Crystal record: Cu6Zn5Al (Cmmm)

The starting structure is a calculated one from the Alexandria database (agm006090367).

Method
r2SCAN: meta-GGA DFT (our DFT code), gave the structure
PBEsol: plane-wave DFT (our DFT code), relaxed for itself
PET-MAD-S 1.6: machine-learned potential, relaxed for itself

Computing times, on virtual CPUs of a shared AMD EPYC server
Method | k-points | One run
r2SCAN (our DFT code) | 8×8×6 | 2.3 min on 1 CPU
r2SCAN (VASP) | 8×8×6 | not given
PBEsol (our DFT code) | 8×8×6 | 96 s on 1 CPU
r2SCAN+rVV10 (our DFT code) | 8×8×6 | 68 s on 1 CPU
HSE06 (our DFT code) | 8×8×6 | 78 s on 12 CPUs
HSE12s (our DFT code) | 8×8×6 | 72 s on 12 CPUs
PET-MAD-S 1.6 | n/a | under 1 s on 1 CPU
One run is the wall time to compute the 12-atom cell from scratch, at fixed geometry with those k-points, plus any analysis of its bands, orbitals and charges, which differs between methods.

The density of states is a broadened average over interpolated bands, and can be 20% or more from the value at the Fermi level itself.

Structure
data_Cu6Zn5Al
_symmetry_space_group_name_H-M 'Cmmm'
_symmetry_Int_Tables_number 65
_cell_length_a 4.104
_cell_length_b 12.322
_cell_length_c 5.933
_cell_angle_alpha 90
_cell_angle_beta 90
_cell_angle_gamma 90
loop_
_atom_site_label
_atom_site_fract_x
_atom_site_fract_y
_atom_site_fract_z
Al1 0 0.5 0.5
Cu1 0 0 0.2492
Cu2 0 0.3332 0.2502
Zn1 0 0.5 0
Zn2 0 0.1669 0
Zn3 0 0.1665 0.5

Properties
Property | Method and value
Formation energy (eV/atom) | r2SCAN gives −0.135, PBEsol gives −0.129, PET-MAD-S 1.6 gives −0.147
Volume per atom (Å³) | r2SCAN gives 12.50, PBEsol gives 12.38, PET-MAD-S 1.6 gives 12.49
Bulk modulus (GPa) | PBEsol gives 137, PET-MAD-S 1.6 gives 117
Density of states within 0.4 eV of E_F (states/eV per atom) | r2SCAN gives 0.22, PBEsol gives 0.23
Shear modulus (GPa) | PBEsol gives 47, PET-MAD-S 1.6 gives 40
Debye temperature from elasticity (K) | PBEsol gives 347, PET-MAD-S 1.6 gives 321
Highest phonon at Γ (cm⁻¹) | PBEsol gives 294, PET-MAD-S 1.6 gives 296

It has no band gap in r2SCAN. It has none in HSE06 or HSE12s either.

Stability
At 0 K, PBEsol finds no imaginary vibration at the zone centre.